Relaxed structures: InSb

Films of InSb with (100) faces were cut to different thicknesses. Each has the bulk's composition, and bare surfaces. The in-plane lattice was held at the bulk's, and all atoms relaxed.

InSb (I-4m2), relaxed in PBE:
{"group": "I-4m2", "cell": {"a": 5.923, "c": 3.231}, "sites": [["In", "2d", 0, 0.5, 0.75], ["Sb", "2a", 0, 0, 0]]}

The (100) surface of InSb (I-4m2), 9.0 Å film, relaxed in PBE:
6
Lattice="5.9233 0 0 0 3.2313 0 0 0 18.9709" pbc="T T F"
Sb 2.962 1.675 6.388
In 0 2.012 6.761
Sb 0 0.23 9.485
In 2.962 1.282 9.485
In 0 2.012 12.21
Sb 2.962 1.675 12.583

The (100) surface of InSb (I-4m2), 11.9 Å film, relaxed in PBE:
8
Lattice="5.9233 0 0 0 3.2313 0 0 0 21.9564" pbc="T T F"
Sb 2.962 1.835 6.164
In 0 1.968 6.953
In 2.962 0.829 9.086
Sb 0 0.216 9.725
Sb 2.962 1.831 12.232
In 0 2.445 12.871
In 2.962 0.352 15.004
Sb 0 0.219 15.792

The (100) surface of InSb (I-4m2), 14.9 Å film, relaxed in PBE:
10
Lattice="5.9233 0 0 0 3.2313 0 0 0 24.9418" pbc="T T F"
Sb 2.962 1.634 6.323
In 0 1.958 6.822
In 2.962 1.101 9.348
Sb 0 0.146 9.567
Sb 2.962 1.619 12.471
In 0 2.436 12.471
Sb 0 0.146 15.375
In 2.962 1.101 15.594
In 0 1.958 18.12
Sb 2.962 1.634 18.619

The (100) surface of InSb (I-4m2), 17.9 Å film, relaxed in PBE:
12
Lattice="5.9233 0 0 0 3.2313 0 0 0 27.9273" pbc="T T F"
Sb 2.962 1.561 6.351
In 0 1.973 6.852
In 2.962 1.044 9.323
Sb 0 0.108 9.611
Sb 2.962 1.632 12.393
In 0 2.569 12.559
In 2.962 0.953 15.368
Sb 0 0.016 15.535
Sb 2.962 1.723 18.316
In 0 2.659 18.604
In 2.962 0.357 21.075
Sb 0 3.177 21.576
